Relaxed structures: VSnS4

A uniaxial stress strained VSnS4 along [1-100]. Positive strain is tensile. The atoms and the rest of the lattice relaxed, so that the only stress is the imposed one.

VSnS4 (P-3m1), -0.5% uniaxial strain along [1-100], spin-polarized, relaxed in PBE+D3(BJ) (GPAW):
{"group": "C2/m", "cell": {"a": 5.991, "b": 3.481, "c": 11.264, "beta": 90.11}, "sites": [["S", "4i", 0.1666, 0.5, 0.6371], ["S", "4i", 0.1668, 0.5, 0.119], ["Sn", "2c", 0, 0, 0.5], ["V", "2a", 0, 0, 0]]}

VSnS4 (P-3m1), +0.5% uniaxial strain along [1-100], spin-polarized, relaxed in PBE+D3(BJ) (GPAW):
{"group": "C2/m", "cell": {"a": 6.051, "b": 3.472, "c": 11.221, "beta": 90.11}, "sites": [["S", "4i", 0.1665, 0.5, 0.8811], ["S", "4i", 0.1667, 0.5, 0.3628], ["Sn", "2c", 0, 0, 0.5], ["V", "2a", 0, 0, 0]]}

VSnS4 (P-3m1), +1% uniaxial strain along [1-100], other dimensions held, spin-polarized, relaxed in PBE+D3(BJ) (GPAW):
{"group": "C2/m", "cell": {"a": 6.081, "b": 3.476, "c": 11.243, "beta": 90.0}, "sites": [["S", "4i", 0.167, 0.5, 0.8817], ["S", "4i", 0.1673, 0.5, 0.3633], ["Sn", "2c", 0, 0, 0.5], ["V", "2a", 0, 0, 0]]}
